Computed properties of CaZn5Te6 (P3m1)

This crystal was built from MgZn5S6 (P3m1; itself made from ZnS by substitution) by replacing S by Te, then replacing Mg by Ca.

Our DFT code relaxed the cell in r2SCAN, with our DFT code's soft PAW datasets, plane waves to 500 eV, Gaussian smearing of 0.02 eV. That geometry also served for the hybrid HSE06 (VASP). A copy was also relaxed with PBEsol (our DFT code).

Computing times, on virtual CPUs of a shared AMD EPYC server
Method | k-points | One run
r2SCAN (our DFT code) | 6×6×1 | 52 s on 1 CPU
PBEsol (our DFT code) | 6×6×1 | 42 s on 1 CPU
TASK (GPAW) | 6×6×1 | not given
r2SCANh (our DFT code) | 4×4×1 | 76 s on 2 CPUs
HSE06 (VASP) | 4×4×1 | not given
One run is the wall time to compute the 12-atom cell from scratch, at fixed geometry with those k-points, plus any analysis of its bands, orbitals and charges, which differs between methods.

A machine-learned potential finds that this structure, once disturbed, distorts and gains at least 18 meV per atom. Spin-orbit coupling is left out of the properties listed below, though the crystal holds Te.

The crystal is trigonal (P3m1). Its primitive cell in POSCAR format:
CaZn5Te6
1.0
2.1906 0 3.7942
-4.3812 0 0
0 -22.1666 0
Ca Te Zn
1 6 5
Direct
0 0 0.5037
0.3333 0.6667 0.9615
0.6667 0.3333 0.4357
0.6667 0.3333 0.8037
0.3333 0.6667 0.2785
0 0 0.6441
0 0 0.1203
0.3333 0.6667 0.8421
0.6667 0.3333 0.3163
0.6667 0.3333 0.6846
0.3333 0.6667 0.1592
0 0 0.0004

At 0 K, r2SCAN finds a vibration that is very soft or unstable.

Property | r2SCAN | HSE06 | PBEsol
Band gap (eV) | 1.62 | 2.04 | 1.11
Formation energy (eV/atom) | −0.699 | n/a | −0.518
Volume per atom (Å³) | 30.71 | n/a | 29.91
Harmonic-mean electron mass (m_e) | 0.130 | n/a | 0.099
Harmonic-mean hole mass (m_e) | 0.41 | n/a | 0.35
Long-wavelength refractive index | 2.67 | n/a | n/a

In r2SCAN the gap is nearly direct; the valence edge is mainly Te p; the conduction edge is mainly Zn s and Te s.